Relaxed structures: Pt2CdZn

In Pt2CdZn, every Zn atom was replaced by Al or Cu. Each began in the structure of Pt2CdZn, and the atoms and the lattice relaxed within its symmetry.

Pt2CdZn (P4/mmm), relaxed in r2SCAN (our DFT code):
{"group": "P4/mmm", "cell": {"a": 2.923, "c": 7.275}, "sites": [["Cd", "1c", 0.5, 0.5, 0], ["Pt", "2g", 0, 0, 0.2755], ["Zn", "1d", 0.5, 0.5, 0.5]]}

Pt2CdZn (P4/mmm), relaxed in PBEsol+SOC (VASP):
{"group": "P4/mmm", "cell": {"a": 2.898, "c": 7.298}, "sites": [["Cd", "1c", 0.5, 0.5, 0], ["Pt", "2g", 0, 0, 0.2749], ["Zn", "1d", 0.5, 0.5, 0.5]]}

Pt2CdZn (P4/mmm), relaxed in r2SCAN+D3(BJ)-ATM+SOC (our DFT code):
{"group": "P4/mmm", "cell": {"a": 2.908, "c": 7.284}, "sites": [["Cd", "1c", 0.5, 0.5, 0], ["Pt", "2g", 0, 0, 0.2752], ["Zn", "1d", 0.5, 0.5, 0.5]]}

Pt2CdAl (P4/mmm), relaxed in PBEsol+SOC (VASP):
{"group": "P4/mmm", "cell": {"a": 2.895, "c": 7.374}, "sites": [["Al", "1d", 0.5, 0.5, 0.5], ["Cd", "1c", 0.5, 0.5, 0], ["Pt", "2g", 0, 0, 0.2848]]}

Pt2CdAl (P4/mmm), relaxed in r2SCAN+D3(BJ)-ATM+SOC (our DFT code):
{"group": "P4/mmm", "cell": {"a": 2.904, "c": 7.347}, "sites": [["Al", "1d", 0.5, 0.5, 0.5], ["Cd", "1c", 0.5, 0.5, 0], ["Pt", "2g", 0, 0, 0.2858]]}

Pt2CdCu (P4/mmm), relaxed in PBEsol (our DFT code):
{"group": "P4/mmm", "cell": {"a": 2.871, "c": 7.22}, "sites": [["Cd", "1c", 0.5, 0.5, 0], ["Cu", "1d", 0.5, 0.5, 0.5], ["Pt", "2g", 0, 0, 0.2756]]}

Pt2CdCu (P4/mmm), relaxed in PBEsol+SOC (VASP):
{"group": "P4/mmm", "cell": {"a": 2.867, "c": 7.261}, "sites": [["Cd", "1c", 0.5, 0.5, 0], ["Cu", "1d", 0.5, 0.5, 0.5], ["Pt", "2g", 0, 0, 0.2763]]}

Pt2CdCu (P4/mmm), relaxed in r2SCAN+D3(BJ)-ATM+SOC (our DFT code):
{"group": "P4/mmm", "cell": {"a": 2.879, "c": 7.247}, "sites": [["Cd", "1c", 0.5, 0.5, 0], ["Cu", "1d", 0.5, 0.5, 0.5], ["Pt", "2g", 0, 0, 0.2758]]}

Pt2CdAl (P4/mmm), held on the lattice of Pt2CdZn, relaxed in r2SCAN (our DFT code):
{"group": "P4/mmm", "cell": {"a": 2.923, "c": 7.275}, "sites": [["Al", "1d", 0.5, 0.5, 0.5], ["Cd", "1c", 0.5, 0.5, 0], ["Pt", "2g", 0, 0, 0.2863]]}

Pt2CdAl (P4/mmm), held on the lattice of Pt2CdZn, relaxed in PBEsol (our DFT code):
{"group": "P4/mmm", "cell": {"a": 2.901, "c": 7.257}, "sites": [["Al", "1d", 0.5, 0.5, 0.5], ["Cd", "1c", 0.5, 0.5, 0], ["Pt", "2g", 0, 0, 0.2844]]}

Pt2CdAl (P4/mmm), held on the lattice of Pt2CdZn, relaxed in PBEsol+SOC (VASP):
{"group": "P4/mmm", "cell": {"a": 2.898, "c": 7.298}, "sites": [["Al", "1d", 0.5, 0.5, 0.5], ["Cd", "1c", 0.5, 0.5, 0], ["Pt", "2g", 0, 0, 0.2848]]}

Pt2CdAl (P4/mmm), held on the lattice of Pt2CdZn, relaxed in r2SCAN+D3(BJ)-ATM+SOC (our DFT code):
{"group": "P4/mmm", "cell": {"a": 2.908, "c": 7.283}, "sites": [["Al", "1d", 0.5, 0.5, 0.5], ["Cd", "1c", 0.5, 0.5, 0], ["Pt", "2g", 0, 0, 0.2857]]}
